Relaxed structures: Ba2Ta2O7

One point defect at a time was put into Ba2Ta2O7: Ba vacancy (6-fold site); Ba vacancy (12-fold site). The perfect cell has 44 atoms. Its lattice was held, and the atoms relaxed.

Ba2Ta2O7 (Cmcm), relaxed in r2SCAN+rVV10:
{"group": "Cmcm", "cell": {"a": 4.036, "b": 27.028, "c": 5.865}, "sites": [["Ba", "4c", 0, 0.2988, 0.25], ["Ba", "4c", 0, 0.4466, 0.75], ["O", "4a", 0, 0, 0], ["O", "4c", 0, 0.347, 0.75], ["O", "4c", 0, 0.4496, 0.25], ["O", "8f", 0, 0.1023, 0.5024], ["O", "8f", 0, 0.209, 0.0205], ["Ta", "4c", 0, 0.0568, 0.75], ["Ta", "4c", 0, 0.1632, 0.25]]}

A neutral Ba vacancy (6-fold site) in Ba2Ta2O7 (Cmcm), 44-atom cell, spin-polarized, relaxed in r2SCAN:
43
Lattice="4.0401 0 5.8798 4.0401 0 -5.8798 2.0201 13.7194 0" pbc="T T T"
Ta 4.04 1.536 -4.399
Ta 6.06 9.333 -4.413
O 6.102 8.048 -3.096
O 4.041 2.771 -2.956
O 4.036 0.009 -2.947
O 6.077 10.972 -2.94
O 4.038 5.675 -2.808
Ba 2.026 1.43 -1.47
Ba 6.054 1.439 -1.47
O 2.029 4.13 -1.47
O 6.053 4.137 -1.47
Ta 4.04 4.417 -1.47
Ba 4.04 8.118 -1.47
Ta 6.069 12.16 -1.47
O 4.042 12.338 -1.47
O 8.077 12.385 -1.47
O 8.085 5.58 -0.102
O 4.038 5.675 -0.132
O 0.004 0.003 -0.002
O 4.036 0.009 0.007
O 8.081 2.748 -0.001
O 4.041 2.771 0.016
O 2.002 10.973 0.001
O 6.077 10.972 0
O 1.976 8.049 0.153
O 6.102 8.048 0.156
O 4.039 9.603 1.339
O 2.02 1.369 1.472
O 6.06 1.369 1.468
Ta 4.04 1.536 1.459
Ba 2.021 5.676 1.474
Ba 6.062 5.676 1.466
Ta 6.06 9.333 1.473
Ba 4.04 12.282 1.468
Ba 8.08 12.282 1.472
O 8.079 9.603 1.601
O 6.016 8.049 2.787
O 4.044 0.003 2.942
O 4.04 2.748 2.941
O 6.042 10.973 2.939
O 4.044 5.58 3.042
Ta 4.043 4.361 4.41
Ta 6.05 12.17 4.41

A neutral Ba vacancy (6-fold site) in Ba2Ta2O7 (Cmcm), 44-atom cell, spin-polarized, relaxed in PBEsol:
43
Lattice="4.0265 0 5.8355 4.0265 0 -5.8355 2.0133 13.6896 0" pbc="T T T"
Ta 4.026 1.519 -4.371
Ta 6.041 9.318 -4.377
O 6.045 8.051 -3.045
O 4.023 0.005 -2.919
O 4.026 2.75 -2.917
O 6.049 10.962 -2.935
O 4.026 5.651 -2.797
Ba 2.017 1.428 -1.459
Ba 6.036 1.435 -1.459
O 2.023 4.11 -1.459
O 6.03 4.113 -1.459
Ta 4.026 4.374 -1.459
Ba 4.026 8.042 -1.459
Ta 6.047 12.151 -1.459
O 4.027 12.326 -1.459
O 8.052 12.359 -1.459
O 8.054 5.535 -0.063
O 4.026 5.651 -0.121
O 4.023 0.005 0.001
O 8.053 2.711 -0.022
O 4.026 2.75 -0.001
O 2.003 10.959 0.016
O 6.049 10.962 0.017
O 2.017 13.685 0.002
O 2.007 8.05 0.127
O 6.045 8.051 0.127
O 4.026 9.582 1.368
O 2.013 1.347 1.461
O 6.04 1.347 1.457
Ta 4.026 1.519 1.454
Ba 2.014 5.772 1.46
Ba 6.04 5.772 1.458
Ta 6.041 9.318 1.459
O 8.053 9.582 1.549
Ba 4.027 12.253 1.459
Ba 8.053 12.253 1.459
O 6.034 8.05 2.79
O 4.027 2.711 2.94
O 6.029 10.959 2.902
O 6.043 13.685 2.916
O 4.028 5.535 2.98
Ta 4.028 4.349 4.377
Ta 6.033 12.154 4.377

A neutral Ba vacancy (6-fold site) in Ba2Ta2O7 (Cmcm), 44-atom cell, spin-polarized, relaxed in r2SCAN+rVV10:
43
Lattice="4.0359 0 5.8649 4.0359 0 -5.8649 2.0179 13.5142 0" pbc="T T T"
Ta 4.036 1.53 -4.391
Ta 6.053 9.125 -4.4
O 6.113 7.856 -3.075
O 4.031 0.018 -2.939
O 4.036 2.774 -2.948
O 6.073 10.776 -2.933
O 4.034 5.649 -2.811
Ba 2.022 1.431 -1.466
Ba 6.05 1.441 -1.466
O 2.021 4.125 -1.466
O 6.052 4.132 -1.466
Ta 4.035 4.405 -1.466
Ba 4.034 8.059 -1.466
Ta 6.064 11.962 -1.466
O 4.037 12.141 -1.466
O 8.07 12.195 -1.466
O 4.034 5.649 -0.121
O 8.075 5.592 -0.099
O 0.005 0.018 0.001
O 4.031 0.018 0.007
O 4.036 2.774 0.016
O 8.072 2.77 0.009
O 1.998 10.778 0.001
O 6.073 10.776 0
O 1.957 7.855 0.143
O 6.113 7.856 0.143
O 4.035 9.405 1.315
O 2.018 1.377 1.469
O 6.054 1.377 1.464
Ta 4.036 1.53 1.459
Ba 2.019 5.462 1.47
Ba 6.055 5.462 1.463
Ta 6.053 9.125 1.468
Ba 4.036 12.077 1.464
Ba 8.072 12.077 1.469
O 8.071 9.405 1.617
O 5.992 7.855 2.789
O 4.041 0.018 2.931
O 4.036 2.77 2.923
O 6.034 10.778 2.931
O 4.039 5.592 3.031
Ta 4.038 4.372 4.399
Ta 6.043 11.968 4.399

A neutral Ba vacancy (12-fold site) in Ba2Ta2O7 (Cmcm), 44-atom cell, spin-polarized, relaxed in r2SCAN:
43
Lattice="4.0401 0 5.8798 4.0401 0 -5.8798 2.0201 13.7194 0" pbc="T T T"
Ta 4.042 1.556 -4.411
Ta 6.06 9.334 -4.408
O 6.06 8.067 -3.07
O 4.102 2.796 -2.973
O 6.096 13.704 -2.964
O 6.064 10.973 -2.93
O 4.02 5.622 -2.802
Ba 6.061 1.441 -1.47
O 2.019 4.142 -1.47
O 6.061 4.16 -1.47
Ta 3.989 4.324 -1.47
Ba 4.036 8.064 -1.47
Ba 8.085 8.075 -1.47
Ta 6.04 12.235 -1.47
O 4.04 12.324 -1.47
O 8.081 12.368 -1.47
O 4.02 5.622 -0.138
O 8.099 5.627 -0.139
O 4.102 2.796 0.033
O 8.019 2.799 0.035
O 2.017 10.972 -0.01
O 6.064 10.973 -0.01
O 6.096 13.704 0.024
O 10.065 13.704 0.025
O 2.02 8.067 0.137
O 6.06 8.067 0.13
O 6.061 1.377 1.435
Ba 6.059 5.578 1.437
Ba 4.04 12.307 1.441
O 2.02 1.377 1.505
Ta 4.042 1.556 1.471
Ba 2.019 5.578 1.503
Ta 6.06 9.334 1.468
O 4.04 9.577 1.467
O 8.08 9.577 1.473
Ba 8.081 12.307 1.499
O 6.06 8.067 2.803
O 3.979 2.799 2.905
O 6.057 10.972 2.95
O 6.025 13.704 2.915
O 4.059 5.627 3.078
Ta 4.085 4.329 4.41
Ta 6.08 12.233 4.41

A neutral Ba vacancy (12-fold site) in Ba2Ta2O7 (Cmcm), 44-atom cell, spin-polarized, relaxed in PBEsol (doubtful):
43
Lattice="4.0265 0 5.8355 4.0265 0 -5.8355 2.0133 13.6896 0" pbc="T T T"
Ta 4.027 1.533 -4.377
Ta 6.04 9.344 -4.374
O 6.04 8.057 -3.035
O 4.091 2.78 -2.939
O 6.044 10.95 -2.92
O 6.083 13.67 -2.942
O 4.01 5.611 -2.792
Ba 6.04 1.437 -1.459
O 2.012 4.128 -1.459
O 6.04 4.143 -1.459
Ta 3.984 4.295 -1.459
Ba 4.022 7.98 -1.459
Ba 8.058 7.99 -1.459
Ta 6.021 12.229 -1.459
O 4.026 12.307 -1.459
O 8.053 12.344 -1.459
O 4.01 5.611 -0.126
O 8.069 5.613 -0.125
O 4.091 2.78 0.022
O 7.99 2.782 0.022
O 2.009 10.948 0.002
O 6.044 10.95 0.002
O 6.083 13.67 0.024
O 10.024 13.669 0.025
O 2.013 8.053 0.127
O 6.04 8.057 0.117
O 6.04 1.357 1.431
Ba 6.039 5.643 1.432
Ba 4.027 12.283 1.433
O 2.014 1.357 1.486
Ta 4.027 1.533 1.46
Ba 2.013 5.643 1.486
Ta 6.04 9.344 1.457
O 4.027 9.569 1.455
O 8.053 9.569 1.463
Ba 8.053 12.283 1.484
O 6.039 8.053 2.791
O 3.963 2.782 2.896
O 6.035 10.948 2.916
O 5.997 13.669 2.893
O 4.042 5.613 3.043
Ta 4.065 4.298 4.377
Ta 6.058 12.227 4.377

A neutral Ba vacancy (12-fold site) in Ba2Ta2O7 (Cmcm), 44-atom cell, spin-polarized, relaxed in r2SCAN+rVV10:
43
Lattice="4.0359 0 5.8649 4.0359 0 -5.8649 2.0179 13.5142 0" pbc="T T T"
Ta 4.04 1.538 -4.401
Ta 6.054 9.144 -4.397
O 6.055 7.884 -3.055
O 4.1 2.794 -2.969
O 6.092 13.499 -2.957
O 6.058 10.766 -2.918
O 4.014 5.598 -2.799
Ba 6.055 1.433 -1.466
O 2.016 4.114 -1.466
O 6.054 4.145 -1.466
Ta 3.984 4.301 -1.466
Ba 4.032 8.055 -1.466
Ba 8.075 8.075 -1.466
Ta 6.033 12.045 -1.466
O 4.036 12.121 -1.466
O 8.073 12.163 -1.466
O 4.014 5.598 -0.133
O 8.092 5.604 -0.133
O 4.1 2.794 0.037
O 8.008 2.797 0.039
O 2.014 10.766 -0.014
O 6.058 10.766 -0.015
O 6.092 13.499 0.024
O 10.052 13.499 0.025
O 2.017 7.886 0.128
O 6.055 7.884 0.123
O 6.054 1.373 1.434
Ba 6.053 5.413 1.429
Ba 4.037 12.106 1.439
O 2.018 1.373 1.499
Ta 4.04 1.538 1.468
Ba 2.017 5.413 1.503
Ta 6.054 9.144 1.464
O 4.036 9.388 1.462
O 8.072 9.388 1.47
Ba 8.073 12.106 1.493
O 6.053 7.886 2.804
O 3.973 2.797 2.893
O 6.05 10.766 2.947
O 6.016 13.499 2.907
O 4.057 5.604 3.066
Ta 4.08 4.309 4.399
Ta 6.075 12.043 4.399
